Computed properties of Pt2AuCu (P4mm)

The starting structure is a calculated one from the Alexandria database (agm003170527).

How was it computed?
Our DFT code relaxed the cell in r2SCAN, with our DFT code's soft PAW datasets, plane waves to 500 eV, Gaussian smearing of 0.1 eV. A copy was also relaxed with PBEsol (our DFT code).

Computing times, on virtual CPUs of a shared AMD EPYC server
Method | k-points | One run
r2SCAN (our DFT code) | 14×14×5 | 56 s on 1 CPU
PBEsol (our DFT code) | 14×14×5 | 38 s on 1 CPU
r2SCAN-L (VASP) | 14×14×5 | not given
r2SCAN+rVV10 (VASP) | 14×14×5 | not given
HSE06 (our DFT code) | 11×11×4 | 53 s on 4 CPUs
One run is the wall time to compute the 4-atom cell from scratch, at fixed geometry with those k-points, plus any analysis of its bands, orbitals and charges, which differs between methods.

The plasma energy is the unscreened one, from the bands' slopes on the Fermi surface, which was sampled on a fine grid of its own, and not on the k-mesh. It is not the plasmon's energy, which is shifted by transitions between bands. Among metals that have been measured, Drude fits to optical data mostly come within 10% of such values for simple and noble metals. They are up to about 40% lower for transition metals and their compounds, and lower still for strongly correlated ones. The mean over directions is a root mean square. Spin-orbit coupling can matter with Au and Pt: in tests on metals with 5d elements, it lowered the plasma energy by 5% typically and 17% at most. The resistivity is only the part that phonons cause in a perfect, ordered crystal, by the Boltzmann equation with harmonic phonons and no thermal expansion. In tests, half of 74 compounds measured 1.1 to 2 times r2SCAN's value, or 1.2 to 2.1 times PBEsol's, in part from their defects. A quarter measured more, carbides often several times as much, and a few about a third less than was computed. Spin-orbit coupling is left out, and can matter with Au or Pt: in tests with Ta, W, Re, Ir and Pt, leaving it out put the resistivity 4 to 36% low. The mean over directions is the inverse of the mean conductivity, and is near a polycrystal's value.

Where are the atoms?
The crystal is tetragonal (P4mm). Its primitive cell in POSCAR format:
Pt2AuCu
1.0
2.7812 0 0
0 2.7812 0
0 0 7.6926
Cu Pt Au
1 2 1
Direct
0 0 0.4852
0 0 0.9993
0.5 0.5 0.2594
0.5 0.5 0.7249

What is known of its stability?
At 0 K, r2SCAN finds no imaginary vibration in a supercell of 200 atoms.

What does the calculation predict?
Formation energy (eV/atom): r2SCAN gives −0.058, PBEsol gives −0.044
Volume per atom (Å³): r2SCAN gives 14.88, PBEsol gives 14.60
Resistivity from phonons at 300 K (mean over directions), in μΩ cm: r2SCAN gives 7.39, PBEsol gives 8.34
Drude plasma energy (mean over directions), in eV: r2SCAN gives 6.28, PBEsol gives 6.06

It has no band gap in r2SCAN, and the states at the Fermi level are mainly Pt d. It has none in HSE06 either.